Relaxed structures: MgHgS2

In MgHgS2, one Mg atom in 8 (site 1 of 2) was replaced by Zn, Ag or Cd. All runs used one cell of 32 atoms, in which the atoms and the lattice relaxed.

MgHgS2 (P1), relaxed in r2SCAN:
32
Lattice="5.5411 -2.057 6.932 6.7981 6.1708 -0.0014 -8.0555 2.0574 6.9353" pbc="T T T"
Mg 0.004 0 0.005
S 0.561 2.057 1.214
Hg 3.097 2.057 1.643
S 3.684 4.114 3.056
Hg -0.59 2.057 3.507
Hg 6.208 4.114 3.506
S 0.082 0 4.883
S 6.881 2.057 4.881
S 0.082 4.114 4.883
Mg 2.505 0 5.2
Mg -4.293 2.057 5.202
Mg 2.505 4.114 5.201
S 3.158 2.057 6.378
S -3.64 4.114 6.38
S 9.956 4.114 6.377
S 3.158 6.171 6.378
Mg -1.254 0 6.938
Mg 5.545 2.057 6.937
Mg -1.254 4.114 6.938
S -0.697 2.057 8.147
S 6.102 4.114 8.146
S -0.697 6.171 8.148
Hg 1.84 2.057 8.577
Hg 8.638 4.114 8.575
Hg 1.84 6.171 8.577
S 2.427 0 9.99
S -4.372 2.057 9.991
S 2.426 4.114 9.99
Hg -1.847 2.057 10.441
Hg 4.951 4.114 10.439
S -1.175 0 11.816
Mg 1.248 4.114 12.134

MgHgS2 (P1), relaxed in PBEsol:
32
Lattice="5.5106 -2.051 6.8658 6.7673 6.1526 -0.0068 -8.0249 2.0517 6.8801" pbc="T T T"
Mg 0.005 0 0.014
S 0.57 2.051 1.221
Hg 3.082 2.05 1.628
S 3.676 4.101 3.007
Hg -0.596 2.051 3.483
Hg 6.172 4.102 3.476
S 0.067 0 4.824
S 6.834 2.051 4.817
S 0.067 4.102 4.824
Mg 2.487 0 5.144
Mg 2.487 4.102 5.144
Mg -4.28 2.052 5.151
S 3.133 2.051 6.324
S -3.635 4.103 6.331
S 9.9 4.102 6.317
S 3.132 6.153 6.324
Mg -1.252 0.001 6.887
Mg 5.516 2.051 6.88
Mg -1.252 4.103 6.887
S -0.687 2.052 8.094
S 6.08 4.102 8.087
S -0.687 6.154 8.094
Hg 1.824 2.051 8.501
Hg 8.592 4.101 8.494
Hg 1.824 6.153 8.501
S 2.419 0 9.88
S -4.348 2.051 9.887
S 2.419 4.102 9.88
Hg 4.914 4.102 10.349
Hg -1.853 2.051 10.356
S -1.19 0.001 11.697
Mg 1.23 4.103 12.017

MgHgS2 (started in P1), relaxed in HISS:
{"group": "Cm", "cell": {"a": 13.527, "b": 4.095, "c": 7.008, "beta": 100.32}, "sites": [["Hg", "2a", 0.2499, 0, 0.7611], ["Hg", "2a", 0.4967, 0, 0.4953], ["Mg", "2a", 0.2467, 0.5, 0.2501], ["Mg", "2a", 0.4995, 0.5, 0.9997], ["S", "2a", 0.1832, 0, 0.0776], ["S", "2a", 0.1879, 0.5, 0.5598], ["S", "2a", 0.4299, 0.5, 0.2988], ["S", "2a", 0.4414, 0, 0.8236]]}

MgHgS2 (started in P1), relaxed in HSE06:
{"group": "Cm", "cell": {"a": 13.593, "b": 4.113, "c": 7.045, "beta": 100.29}, "sites": [["Hg", "2a", 0.2502, 0, 0.7615], ["Hg", "2a", 0.4966, 0, 0.4951], ["Mg", "2a", 0.2465, 0.5, 0.2497], ["Mg", "2a", 0.4996, 0.5, 0.0001], ["S", "2a", 0.183, 0, 0.0783], ["S", "2a", 0.188, 0.5, 0.5591], ["S", "2a", 0.4294, 0.5, 0.2977], ["S", "2a", 0.442, 0, 0.8247]]}

Zn substituting for Mg (site 1 of 2) in MgHgS2 (P1), 1 in 8, relaxed in r2SCAN:
32
Lattice="5.5264 -2.048 6.9256 6.7759 6.1436 0.0017 -8.0257 2.048 6.922" pbc="T T T"
Hg 3.06 2.066 1.63
S 3.682 4.095 3.061
Hg -0.591 2.06 3.468
Hg 6.203 4.098 3.527
S 0.106 0.025 4.876
S 6.812 2.05 4.944
S 0.102 4.082 4.888
Mg 2.527 0.013 5.201
Mg -4.279 2.044 5.189
Mg 2.525 4.088 5.207
S 3.235 2.049 6.394
S -3.623 4.091 6.37
S 9.921 4.098 6.378
S 3.158 6.144 6.379
Mg 5.528 -2.023 6.921
Zn 5.527 2.049 6.915
Mg -1.241 4.095 6.938
Mg 5.54 6.119 6.926
S 6.062 0.082 8.088
S -0.68 2.033 8.144
S 6.054 4.012 8.098
S -0.696 6.162 8.144
Hg 1.863 2.047 8.551
Hg 8.578 4.075 8.562
Hg 1.84 6.144 8.573
S 2.414 -0.015 9.968
S -4.357 2.066 9.967
S 2.404 4.093 9.994
Hg -1.836 2.063 10.433
Hg 4.935 4.065 10.413
S -1.17 -0.013 11.785
Mg 1.225 4.095 12.14

Zn substituting for Mg (site 1 of 2) in MgHgS2 (P1), 1 in 8, relaxed in PBEsol:
32
Lattice="5.4939 -2.0417 6.8571 6.7433 6.1244 -0.004 -7.9932 2.0419 6.8653" pbc="T T T"
Hg 3.044 2.059 1.615
S 3.672 4.082 3.012
Hg -0.596 2.054 3.44
Hg 6.164 4.086 3.496
S 0.093 0.026 4.815
S 0.088 4.069 4.828
S 6.756 2.043 4.885
Mg 2.511 0.016 5.146
Mg -4.265 2.037 5.137
Mg 2.508 4.073 5.153
S 3.219 2.043 6.344
S -3.618 4.079 6.319
S 9.862 4.085 6.316
S 3.132 6.125 6.324
Mg 5.499 -2.012 6.862
Zn 5.497 2.043 6.855
Mg -1.24 4.084 6.884
Mg 5.511 6.094 6.868
S 6.037 0.092 8.02
S 6.028 3.989 8.031
S -0.673 2.026 8.085
S -0.688 6.144 8.088
Hg 1.843 2.042 8.472
Hg 8.529 4.063 8.478
Hg 1.823 6.123 8.495
S 2.404 -0.015 9.855
S -4.334 2.059 9.86
S 2.394 4.079 9.883
Hg -1.841 2.058 10.344
Hg 4.898 4.052 10.318
S -1.186 -0.013 11.66
Mg 1.2 4.083 12.02

Zn substituting for Mg (site 1 of 2) in MgHgS2 (P1), 1 in 8, relaxed in HISS:
32
Lattice="5.4961 -2.0396 6.8839 6.7418 6.1184 -0.0007 -7.9876 2.0393 6.8849" pbc="T T T"
Hg 3.052 2.056 1.633
S 3.666 4.078 3.036
Hg -0.586 2.05 3.445
Hg 6.167 4.081 3.495
S 0.091 0.021 4.826
S 0.087 4.068 4.837
S 6.766 2.041 4.888
Mg 2.507 0.013 5.169
Mg -4.262 2.034 5.159
Mg 2.504 4.071 5.175
S -3.618 4.075 6.349
S 3.202 2.041 6.373
S 9.86 4.081 6.351
S 3.129 6.118 6.357
Mg 5.501 -2.016 6.878
Zn 5.5 2.04 6.873
Mg -1.236 4.078 6.894
Mg 5.511 6.094 6.883
S 6.045 0.075 8.052
S -0.667 2.026 8.104
S 6.038 4.001 8.061
S -0.683 6.134 8.106
Hg 1.85 2.039 8.518
Hg 8.542 4.061 8.521
Hg 1.828 6.119 8.534
S 2.407 -0.014 9.906
S -4.332 2.055 9.907
S 2.398 4.077 9.929
Hg 4.909 4.054 10.344
Hg -1.83 2.052 10.365
S -1.179 -0.011 11.698
Mg 1.21 4.078 12.065

Zn substituting for Mg (site 1 of 2) in MgHgS2 (P1), 1 in 8, relaxed in HSE06:
32
Lattice="5.5262 -2.0493 6.9241 6.7762 6.1476 0.0014 -8.0261 2.049 6.9209" pbc="T T T"
Hg 3.067 2.065 1.642
S 3.683 4.098 3.059
Hg -0.586 2.06 3.468
Hg 6.2 4.101 3.516
S 0.098 0.02 4.861
S 6.812 2.05 4.919
S 0.094 4.088 4.872
Mg 2.522 0.012 5.201
Mg -4.28 2.045 5.19
Mg 2.52 4.091 5.206
S 3.216 2.05 6.403
S -3.631 4.095 6.379
S 9.916 4.1 6.385
S 3.15 6.148 6.388
Mg 5.529 -2.027 6.915
Zn 5.528 2.05 6.911
Mg -1.241 4.098 6.929
Mg 5.539 6.125 6.92
S 6.074 0.07 8.096
S -0.676 2.036 8.141
S 6.068 4.026 8.104
S -0.69 6.162 8.142
Hg 1.856 2.049 8.565
Hg 8.587 4.082 8.57
Hg 1.837 6.148 8.579
S 2.42 -0.013 9.968
S -4.353 2.063 9.966
S 2.411 4.097 9.989
Hg -1.835 2.06 10.423
Hg 4.938 4.074 10.407
S -1.174 -0.011 11.772
Mg 1.225 4.097 12.135

Ag substituting for Mg (site 1 of 2) in MgHgS2 (P1), 1 in 8, relaxed in r2SCAN:
32
Lattice="5.5644 -2.0586 6.9471 6.8079 6.1808 0.015 -8.0425 2.052 6.9109" pbc="T T T"
S 0.592 2.011 1.224
Hg 3.077 2.045 1.69
S 3.704 4.125 3.059
Hg -0.554 2.054 3.483
Hg 6.224 4.105 3.502
S 6.938 2.067 4.848
S 0.085 -0.02 4.864
S 0.086 4.129 4.85
Mg 2.511 -0.021 5.223
Mg -4.284 2.068 5.203
Mg 2.514 4.123 5.203
S 3.098 2.056 6.358
S -3.623 4.109 6.399
S 9.983 4.117 6.435
S 3.171 6.182 6.383
Mg -1.248 0.011 6.923
Ag 5.557 2.059 6.923
Mg -1.231 4.109 6.921
Mg -1.234 8.219 6.934
S -0.668 2.061 8.142
S -0.651 6.159 8.129
S 6.145 4.167 8.162
Hg 1.881 2.054 8.556
Hg 8.634 4.149 8.634
Hg 1.879 6.168 8.596
S 2.476 0.024 10.011
S -4.323 2.034 9.998
S 2.458 4.103 10
Hg -1.8 2.072 10.442
Hg 4.992 4.128 10.419
S -1.143 0.001 11.804
Mg 1.306 4.11 12.173

Ag substituting for Mg (site 1 of 2) in MgHgS2 (P1), 1 in 8, relaxed in PBEsol:
32
Lattice="5.5322 -2.0479 6.8938 6.7696 6.1515 0.0149 -7.9939 2.0387 6.8555" pbc="T T T"
Mg 0.002 0.005 0.02
S 0.593 2.04 1.219
Hg 3.056 2.033 1.682
S 3.697 4.104 3.018
Hg -0.554 2.039 3.46
Hg 6.191 4.084 3.471
S 0.077 -0.021 4.809
S 6.864 2.06 4.813
S 0.08 4.104 4.798
Mg 2.498 -0.018 5.178
Mg -4.26 2.055 5.154
Mg 2.504 4.097 5.156
S 3.102 2.045 6.321
S 3.153 6.149 6.339
S -3.609 4.088 6.355
S 9.917 4.098 6.395
Ag 5.518 2.049 6.868
Mg -1.22 4.088 6.874
Mg 5.538 6.142 6.896
S -0.647 2.043 8.091
S 6.116 4.108 8.107
S -0.628 6.135 8.076
Hg 1.87 2.047 8.492
Hg 1.876 6.134 8.53
Hg 8.582 4.129 8.573
S 2.474 0.024 9.914
S -4.285 2.022 9.9
S 2.454 4.082 9.909
Hg 4.961 4.107 10.346
Hg -1.79 2.064 10.359
S -1.148 0.001 11.695
Mg 1.283 4.09 12.074

Ag substituting for Mg (site 1 of 2) in MgHgS2 (P1), 1 in 8, relaxed in HSE06:
32
Lattice="5.5335 -2.0762 6.8272 6.8289 6.213 -0.0385 -8.1327 2.0751 6.9013" pbc="T T T"
S 0.599 1.988 1.178
Hg 3.101 2.056 1.639
S 3.693 4.139 3.008
Hg -0.606 2.071 3.415
Hg 6.223 4.12 3.43
S 0.043 -0.001 4.791
S 6.938 2.075 4.768
S 0.045 4.148 4.771
Mg 2.478 4.131 5.145
Mg 2.478 -0.001 5.169
Mg -4.36 2.08 5.172
S 3.069 2.071 6.324
S 9.965 4.134 6.285
S 3.109 6.221 6.297
S -3.697 4.137 6.352
Mg -1.319 0.053 6.837
Mg -1.293 4.14 6.836
Ag 5.565 2.068 6.874
Mg -1.302 8.236 6.85
S 6.125 4.232 7.996
S -0.767 2.095 8.076
S -0.721 6.185 8.062
Hg 1.765 2.073 8.462
Hg 8.629 4.15 8.475
Hg 1.817 6.214 8.504
S 2.395 0.019 9.876
S -4.438 2.064 9.937
S 2.393 4.133 9.868
Hg 4.924 4.136 10.231
Hg -1.916 2.099 10.367
S -1.254 -0.009 11.657
Mg 1.22 4.138 12.018

Cd substituting for Mg (site 1 of 2) in MgHgS2 (P1), 1 in 8, relaxed in r2SCAN:
32
Lattice="5.557 -2.0607 6.9574 6.8142 6.1817 0.0011 -8.0721 2.0611 6.9554" pbc="T T T"
S 0.586 2.003 1.267
Hg 3.128 2.049 1.663
S 3.693 4.121 3.067
Hg -0.587 2.061 3.547
Hg 6.223 4.129 3.487
S 6.935 2.059 4.818
S 0.073 -0.02 4.896
S 0.077 4.132 4.895
Mg 2.497 -0.017 5.215
Mg -4.301 2.066 5.224
Mg 2.501 4.134 5.21
S 3.082 2.059 6.39
S -3.648 4.124 6.407
S 9.984 4.119 6.409
S 3.163 6.183 6.4
Mg -1.261 0.007 6.951
Cd 5.558 2.061 6.957
Mg -1.256 4.122 6.954
Mg -1.254 8.237 6.956
S -0.704 2.063 8.159
S 6.148 4.182 8.219
S -0.687 6.178 8.156
Hg 1.826 2.06 8.626
Hg 8.689 4.133 8.622
Hg 1.846 6.179 8.605
S 2.446 0.013 10.039
S -4.376 2.046 10.033
S 2.442 4.123 10.022
Hg -1.848 2.04 10.455
Hg 4.96 4.133 10.488
S -1.169 0.011 11.862
Mg 1.271 4.122 12.174

Cd substituting for Mg (site 1 of 2) in MgHgS2 (P1), 1 in 8, relaxed in PBEsol:
32
Lattice="5.5243 -2.0527 6.894 6.7794 6.1574 -0.0031 -8.0357 2.0537 6.9011" pbc="T T T"
Mg 0.005 0.002 0.007
S 0.59 2.014 1.267
Hg 3.105 2.042 1.651
S 3.686 4.105 3.021
Hg -0.592 2.052 3.521
Hg 6.188 4.112 3.455
S 0.062 -0.018 4.838
S 6.876 2.051 4.766
S 0.065 4.114 4.84
Mg 2.483 -0.015 5.162
Mg -4.285 2.058 5.175
Mg 2.487 4.116 5.157
S 3.07 2.051 6.343
S 3.138 6.159 6.35
S -3.641 4.108 6.362
S 9.92 4.103 6.357
Mg -1.255 0 6.901
Cd 5.525 2.053 6.896
Mg -1.253 4.106 6.905
S -0.69 2.051 8.105
S -0.675 6.159 8.101
S 6.116 4.147 8.157
Hg 8.632 4.116 8.548
Hg 1.834 6.155 8.533
Hg 1.816 2.053 8.553
S 2.437 0.012 9.933
S -4.349 2.04 9.931
S 2.431 4.107 9.92
Hg -1.848 2.036 10.368
Hg 4.922 4.115 10.403
S -1.183 0.012 11.744
Mg 1.248 4.107 12.066

Cd substituting for Mg (site 1 of 2) in MgHgS2 (P1), 1 in 8, relaxed in HISS:
32
Lattice="5.5258 -2.0505 6.9182 6.7779 6.1512 -0.0004 -8.0304 2.0506 6.9192" pbc="T T T"
S 0.594 1.999 1.266
Hg 3.112 2.041 1.667
S 3.681 4.101 3.045
Hg -0.585 2.05 3.517
Hg 6.192 4.109 3.459
S 0.061 -0.017 4.849
S 6.883 2.049 4.775
S 0.064 4.11 4.848
Mg 2.48 -0.016 5.184
Mg -4.284 2.055 5.194
Mg 2.483 4.111 5.179
S 3.061 2.049 6.371
S -3.64 4.104 6.39
S 9.918 4.099 6.389
S 3.136 6.152 6.381
Mg -1.252 0.005 6.913
Cd 5.529 2.05 6.912
Mg -1.248 4.101 6.915
Mg -1.246 8.197 6.917
S -0.687 2.051 8.125
S -0.672 6.148 8.121
S 6.123 4.154 8.179
Hg 1.82 2.051 8.59
Hg 8.64 4.112 8.585
Hg 1.839 6.149 8.569
S 2.435 0.012 9.978
S -4.347 2.037 9.973
S 2.433 4.103 9.962
Hg -1.838 2.032 10.39
Hg 4.933 4.112 10.422
S -1.178 0.01 11.776
Mg 1.255 4.101 12.105

Cd substituting for Mg (site 1 of 2) in MgHgS2 (P1), 1 in 8, relaxed in HSE06:
32
Lattice="5.5554 -2.0603 6.9572 6.8122 6.1806 0.0013 -8.0691 2.0603 6.9546" pbc="T T T"
S 0.592 2.004 1.268
Hg 3.125 2.049 1.675
S 3.697 4.121 3.067
Hg -0.586 2.058 3.539
Hg 6.225 4.128 3.479
S 6.928 2.059 4.806
S 0.068 -0.019 4.883
S 0.071 4.13 4.882
Mg 2.495 -0.017 5.215
Mg -4.302 2.065 5.224
Mg 2.499 4.132 5.21
S 3.076 2.059 6.4
S -3.654 4.123 6.419
S 9.974 4.118 6.421
S 3.156 6.181 6.411
Mg -1.258 0.006 6.947
Cd 5.557 2.06 6.949
Mg -1.254 4.121 6.949
Mg -1.252 8.235 6.951
S -0.696 2.062 8.16
S 6.151 4.179 8.22
S -0.679 6.177 8.157
Hg 1.827 2.061 8.635
Hg 8.684 4.134 8.633
Hg 1.848 6.178 8.614
S 2.448 0.013 10.038
S -4.369 2.045 10.032
S 2.446 4.122 10.022
Hg -1.843 2.041 10.447
Hg 4.962 4.133 10.483
S -1.174 0.011 11.848
Mg 1.269 4.121 12.174
